Relaxed structures: Zr3Nb3C2N4

In Zr3Nb3C2N4, one Nb atom in 12 (site 1 of 3) was replaced by Ta or Pb. All runs used one cell of 48 atoms, in which the atoms and the lattice relaxed.

Ta substituting for Nb (site 1 of 3) in Zr3Nb3C2N4 (P4mm), 1 in 12, relaxed in r2SCAN:
{"group": "I4mm", "cell": {"a": 6.391, "c": 27.243}, "sites": [["C", "2a", 0, 0, 0.1679], ["C", "2a", 0, 0, 0.6674], ["C", "4b", 0, 0.5, 0.1672], ["C", "8c", 0.2497, 0.2497, 0.5853], ["N", "2a", 0, 0, 0.0006], ["N", "2a", 0, 0, 0.3287], ["N", "2a", 0, 0, 0.5006], ["N", "2a", 0, 0, 0.8305], ["N", "4b", 0, 0.5, 0.0008], ["N", "4b", 0, 0.5, 0.3303], ["N", "8c", 0.2452, 0.2452, 0.2491], ["N", "8c", 0.2499, 0.2499, 0.9174], ["Nb", "2a", 0, 0, 0.0884], ["Nb", "2a", 0, 0, 0.5884], ["Nb", "2a", 0, 0, 0.7468], ["Nb", "4b", 0, 0.5, 0.0882], ["Nb", "4b", 0, 0.5, 0.246], ["Nb", "8c", 0.2486, 0.2486, 0.6663], ["Ta", "2a", 0, 0, 0.2456], ["Zr", "2a", 0, 0, 0.4148], ["Zr", "2a", 0, 0, 0.9149], ["Zr", "4b", 0, 0.5, 0.415], ["Zr", "8c", 0.2495, 0.2495, 0.8317], ["Zr", "8c", 0.2499, 0.2499, 0.0026]]}

Ta substituting for Nb (site 1 of 3) in Zr3Nb3C2N4 (P4mm), 1 in 12, relaxed in PBEsol:
{"group": "I4mm", "cell": {"a": 6.344, "c": 27.027}, "sites": [["C", "2a", 0, 0, 0.1676], ["C", "2a", 0, 0, 0.6672], ["C", "4b", 0, 0.5, 0.167], ["C", "8c", 0.2499, 0.2499, 0.5855], ["N", "2a", 0, 0, 0.0011], ["N", "2a", 0, 0, 0.3298], ["N", "2a", 0, 0, 0.501], ["N", "2a", 0, 0, 0.8316], ["N", "4b", 0, 0.5, 0.0011], ["N", "4b", 0, 0.5, 0.3315], ["N", "8c", 0.2465, 0.2465, 0.2486], ["N", "8c", 0.25, 0.25, 0.9167], ["Nb", "2a", 0, 0, 0.0871], ["Nb", "2a", 0, 0, 0.587], ["Nb", "2a", 0, 0, 0.7478], ["Nb", "4b", 0, 0.5, 0.0868], ["Nb", "4b", 0, 0.5, 0.2474], ["Nb", "8c", 0.249, 0.249, 0.6665], ["Ta", "2a", 0, 0, 0.2468], ["Zr", "2a", 0, 0, 0.4154], ["Zr", "2a", 0, 0, 0.9156], ["Zr", "4b", 0, 0.5, 0.4157], ["Zr", "8c", 0.2494, 0.2494, 0.8312], ["Zr", "8c", 0.2499, 0.2499, 0.0023]]}

Pb substituting for Nb (site 1 of 3) in Zr3Nb3C2N4 (P4mm), 1 in 12, relaxed in r2SCAN:
{"group": "I4mm", "cell": {"a": 6.427, "c": 27.531}, "sites": [["C", "2a", 0, 0, 0.1624], ["C", "2a", 0, 0, 0.6667], ["C", "4b", 0, 0.5, 0.1671], ["C", "8c", 0.2499, 0.2499, 0.0845], ["N", "2a", 0, 0, 0.3391], ["N", "2a", 0, 0, 0.5021], ["N", "2a", 0, 0, 0.8298], ["N", "2a", 0, 0, 0.9999], ["N", "4b", 0, 0.5, 0.001], ["N", "4b", 0, 0.5, 0.3306], ["N", "8c", 0.2342, 0.2342, 0.7497], ["N", "8c", 0.2486, 0.2486, 0.4182], ["Nb", "2a", 0, 0, 0.0845], ["Nb", "2a", 0, 0, 0.5877], ["Nb", "2a", 0, 0, 0.7425], ["Nb", "4b", 0, 0.5, 0.0877], ["Nb", "4b", 0, 0.5, 0.2455], ["Nb", "8c", 0.2487, 0.2487, 0.6636], ["Pb", "2a", 0, 0, 0.2477], ["Zr", "2a", 0, 0, 0.4185], ["Zr", "2a", 0, 0, 0.9161], ["Zr", "4b", 0, 0.5, 0.4153], ["Zr", "8c", 0.2471, 0.2471, 0.8336], ["Zr", "8c", 0.2493, 0.2493, 0.0026]]}

Pb substituting for Nb (site 1 of 3) in Zr3Nb3C2N4 (P4mm), 1 in 12, relaxed in PBEsol:
{"group": "I4mm", "cell": {"a": 6.383, "c": 27.265}, "sites": [["C", "2a", 0, 0, 0.1624], ["C", "2a", 0, 0, "2/3"], ["C", "4b", 0, 0.5, 0.1669], ["C", "8c", 0.2499, 0.2499, 0.0847], ["N", "2a", 0, 0, 0.0002], ["N", "2a", 0, 0, 0.3388], ["N", "2a", 0, 0, 0.5027], ["N", "2a", 0, 0, 0.8298], ["N", "4b", 0, 0.5, 0.0011], ["N", "4b", 0, 0.5, 0.3312], ["N", "8c", 0.2358, 0.2358, 0.7492], ["N", "8c", 0.2491, 0.2491, 0.4176], ["Nb", "2a", 0, 0, 0.084], ["Nb", "2a", 0, 0, 0.5871], ["Nb", "2a", 0, 0, 0.744], ["Nb", "4b", 0, 0.5, 0.0867], ["Nb", "4b", 0, 0.5, 0.247], ["Nb", "8c", 0.2467, 0.2467, 0.6643], ["Pb", "2a", 0, 0, 0.2478], ["Zr", "2a", 0, 0, 0.4187], ["Zr", "2a", 0, 0, 0.9162], ["Zr", "4b", 0, 0.5, 0.4157], ["Zr", "8c", 0.2478, 0.2478, 0.8332], ["Zr", "8c", 0.2494, 0.2494, 0.0021]]}
